Relaxed structures: Zr3Te

Films of Zr3Te with (110) faces were cut to different thicknesses. Each has the bulk's composition, and bare surfaces. The in-plane lattice was held at the bulk's, and all atoms relaxed.

Zr3Te (P4/mmm), relaxed in r2SCAN+D3(BJ)-ATM:
{"group": "P4/mmm", "cell": {"a": 3.729, "c": 6.401}, "sites": [["Te", "1b", 0, 0, 0.5], ["Zr", "1a", 0, 0, 0], ["Zr", "2h", 0.5, 0.5, 0.257]]}

The (110) surface of Zr3Te (P4/mmm), 5.2 Å film, relaxed in r2SCAN:
8
Lattice="6.4291 0 0 0 5.295 0 0 0 15.616" pbc="T T F"
Te 3.215 2.647 6.012
Zr 0 2.647 6.388
Zr 1.719 0 6.899
Zr 4.71 0 6.899
Zr 1.719 2.647 8.717
Zr 4.71 2.647 8.717
Zr 0 0 9.228
Te 3.215 0 9.604

The (110) surface of Zr3Te (P4/mmm), 5.2 Å film, relaxed in PBEsol:
8
Lattice="6.3316 0 0 0 5.232 0 0 0 15.616" pbc="T T F"
Te 3.166 2.616 6.044
Zr 0 2.616 6.437
Zr 1.695 0 6.892
Zr 4.637 0 6.892
Zr 1.695 2.616 8.724
Zr 4.637 2.616 8.724
Zr 0 0 9.179
Te 3.166 0 9.572

The (110) surface of Zr3Te (P4/mmm), 5.2 Å film, relaxed in r2SCAN+D3(BJ)-ATM:
8
Lattice="6.4011 0 0 0 5.2732 0 0 0 15.616" pbc="T T F"
Te 3.201 2.637 6.012
Zr 0 2.637 6.384
Zr 1.71 0 6.896
Zr 4.691 0 6.896
Zr 1.71 2.637 8.72
Zr 4.691 2.637 8.72
Zr 0 0 9.232
Te 3.201 0 9.604

The (110) surface of Zr3Te (P4/mmm), 7.8 Å film, relaxed in r2SCAN:
12
Lattice="6.4291 0 0 0 5.295 0 0 0 18.2321" pbc="T T F"
Te 3.215 2.647 6.251
Zr 1.544 0 6.597
Zr 4.885 0 6.597
Zr 0 2.647 6.561
Zr 0 0 9.116
Te 3.215 0 9.116
Zr 1.69 2.647 9.116
Zr 4.74 2.647 9.116
Zr 1.544 0 11.635
Zr 4.885 0 11.635
Zr 0 2.647 11.671
Te 3.215 2.647 11.981

The (110) surface of Zr3Te (P4/mmm), 7.8 Å film, relaxed in PBEsol:
12
Lattice="6.3316 0 0 0 5.232 0 0 0 18.2321" pbc="T T F"
Te 3.166 2.616 6.285
Zr 1.548 0 6.638
Zr 4.784 0 6.638
Zr 0 2.616 6.592
Zr 0 0 9.116
Te 3.166 0 9.116
Zr 1.672 2.616 9.116
Zr 4.66 2.616 9.116
Zr 1.548 0 11.594
Zr 4.784 0 11.594
Zr 0 2.616 11.64
Te 3.166 2.616 11.948

The (110) surface of Zr3Te (P4/mmm), 7.8 Å film, relaxed in r2SCAN+D3(BJ)-ATM:
12
Lattice="6.4011 0 0 0 5.2732 0 0 0 18.2321" pbc="T T F"
Te 3.201 2.637 6.254
Zr 1.544 0 6.603
Zr 4.857 0 6.603
Zr 0 2.637 6.562
Zr 0 0 9.116
Te 3.201 0 9.116
Zr 1.683 2.637 9.116
Zr 4.718 2.637 9.116
Zr 1.544 0 11.629
Zr 4.857 0 11.629
Zr 0 2.637 11.67
Te 3.201 2.637 11.978

The (110) surface of Zr3Te (P4/mmm), 10.5 Å film, relaxed in r2SCAN:
16
Lattice="6.4291 0 0 0 5.295 0 0 0 20.8481" pbc="T T F"
Te 3.215 2.647 6.211
Zr 1.551 0 6.595
Zr 4.878 0 6.595
Zr 0 2.647 6.556
Te 3.215 0 9.139
Zr 1.688 2.647 9.056
Zr 4.741 2.647 9.056
Zr 0 0 9.161
Zr 0 2.647 11.688
Te 3.215 2.647 11.709
Zr 1.688 0 11.792
Zr 4.741 0 11.792
Zr 0 0 14.292
Zr 1.551 2.647 14.254
Zr 4.878 2.647 14.254
Te 3.215 0 14.637

The (110) surface of Zr3Te (P4/mmm), 10.5 Å film, relaxed in PBEsol:
16
Lattice="6.3316 0 0 0 5.232 0 0 0 20.8481" pbc="T T F"
Te 3.166 2.616 6.256
Zr 0 2.616 6.597
Zr 1.551 0 6.661
Zr 4.78 0 6.661
Zr 1.661 2.616 9.061
Zr 4.67 2.616 9.061
Zr 0 0 9.183
Te 3.166 0 9.168
Zr 0 2.616 11.665
Te 3.166 2.616 11.68
Zr 1.661 0 11.787
Zr 4.67 0 11.787
Zr 1.551 2.616 14.187
Zr 4.78 2.616 14.187
Zr 0 0 14.251
Te 3.166 0 14.592

The (110) surface of Zr3Te (P4/mmm), 10.5 Å film, relaxed in r2SCAN+D3(BJ)-ATM:
16
Lattice="6.4011 0 0 0 5.2732 0 0 0 20.8481" pbc="T T F"
Te 3.201 2.637 6.218
Zr 1.55 0 6.607
Zr 4.851 0 6.607
Zr 0 2.637 6.56
Te 3.201 0 9.146
Zr 1.679 2.637 9.061
Zr 4.722 2.637 9.061
Zr 0 0 9.167
Zr 0 2.637 11.682
Te 3.201 2.637 11.702
Zr 1.679 0 11.788
Zr 4.722 0 11.788
Zr 1.55 2.637 14.241
Zr 4.851 2.637 14.241
Zr 0 0 14.288
Te 3.201 0 14.63
